Crystal record: W4TeS7 (R3m)

W4TeS7 was built from MoS2 (R3m) by replacing 12.5% of the S by Te in an ordered pattern, then replacing Mo by W.

Structure relaxed by r2SCAN+rVV10 in the program VASP. Also run on that structure: the hybrid HSE06 (VASP) and GLLB-SC (GPAW). Relaxed separately: rev-vdW-DF2 (VASP).

Computing times, on virtual CPUs of a shared Intel Xeon server
Method | k-points | One run
r2SCAN+rVV10 (VASP) | 6×6×6 | not given
rev-vdW-DF2 (VASP) | 6×6×6 | not given
MS1 (VASP) | 6×6×6 | not given
GLLB-SC (GPAW) | 6×6×6 | 5.9 min on 2 CPUs
r2SCAN0 (VASP) | 3×3×3 | not given
HSE06 (VASP) | 4×4×4 | not given
One run is the wall time to compute the 12-atom cell from scratch, at fixed geometry with those k-points, plus any analysis of its bands, orbitals and charges, which differs between methods. Semilocal runs correct the energies, forces and stresses of r2SCAN0 (VASP) for a coarse k-mesh, and a single run's time leaves them out.

Spin-orbit coupling is left out of the properties listed below, though the crystal holds Te and W. The formation energy's elemental references include the S8 molecule.

Property | r2SCAN+rVV10 | HSE06 | rev-vdW-DF2 | GLLB-SC
Band gap (eV) | 1.17 | 1.61 | 1.01 | 1.65
Formation energy (eV/atom) | −0.849 | n/a | −0.839 | n/a
Volume per atom (Å³) | 19.39 | n/a | 19.20 | n/a
Harmonic-mean electron mass (m_e) | 0.574 | n/a | 0.569 | 0.603
Harmonic-mean hole mass (m_e) | 0.79 | n/a | 0.83 | 0.86

In r2SCAN+rVV10 the gap is indirect; the valence edge is mainly W d and S p. The tight-binding model GFN1-xTB disagrees on the harmonic-mean electron mass, giving 0.894 m_e. r2SCAN0 typically makes a semiconductor's gap 0.7 eV too wide. The hybrid r2SCAN0 in the program VASP disagrees on the band gap, giving 2.35 eV.

data_W4TeS7
_symmetry_space_group_name_H-M 'R3m'
_symmetry_Int_Tables_number 160
_cell_length_a 6.423
_cell_length_b 6.423
_cell_length_c 19.544
_cell_angle_alpha 90
_cell_angle_beta 90
_cell_angle_gamma 120
loop_
_atom_site_label
_atom_site_fract_x
_atom_site_fract_y
_atom_site_fract_z
Te1 0 0 0.2354
S1 0.5002 0.0004 0.2558
S2 0.3333 0.1667 0.0814
S3 0 0 0.4124
W1 0 0 0.0019
W2 0.5023 0.0045 0.0017